Ti2AlCu (P4/mmm)

Ti2AlCu was derived from Ti2CoCu (P4/mmm; itself made from NiAl by substitution) by replacing Co by Al.

VASP relaxed the cell in PBEsol, with PBE PAW potentials (Al, Ti_sv, Cu), a 500 eV cutoff, Gaussian smearing of 0.1 eV. A copy was also relaxed with the machine-learned potential PET-OMat-S.

Computing times, on virtual CPUs of a shared server
Method | k-points | One run
PBEsol (VASP) | 12×12×6 | 62 s on 1 CPU
PET-OMat-S | n/a | under 1 s on 1 CPU
One run is the wall time to compute the 4-atom cell from scratch, at fixed geometry with those k-points, plus any analysis of its bands, orbitals and charges, which differs between methods.

The cell's proportions changed by 27% as it relaxed. The density of states is a broadened average over interpolated bands, and can be 20% or more from the value at the Fermi level itself. The Fermi velocity is from interpolated bands, which at times puts it 10 to 20% too low.

The crystal is tetragonal (P4/mmm). Its primitive cell in extended XYZ format, in Å:
4
Lattice="2.7909 0 0 0 0 -2.7909 0 7.5577 0" pbc="T T T"
Ti 1.395 1.796 -1.395
Ti 1.395 5.762 -1.395
Al 0 3.779 0
Cu 0 0 0

At 0 K, PET-OMat-S finds no imaginary vibration in a supercell of 64 atoms.

Property | Method and value
Formation energy (eV/atom) | PBEsol gives −0.255, PET-OMat-S gives −0.244
Volume per atom (Å³) | PBEsol gives 14.72, PET-OMat-S gives 15.26
Bulk modulus (GPa) | PET-OMat-S gives 115
Density of states at E_F (states/eV per atom) | PBEsol gives 0.85
Mean Fermi velocity (10⁵ m/s) | PBEsol gives 2.8

It has no band gap in PBEsol, and the states at the Fermi level are mainly Ti d.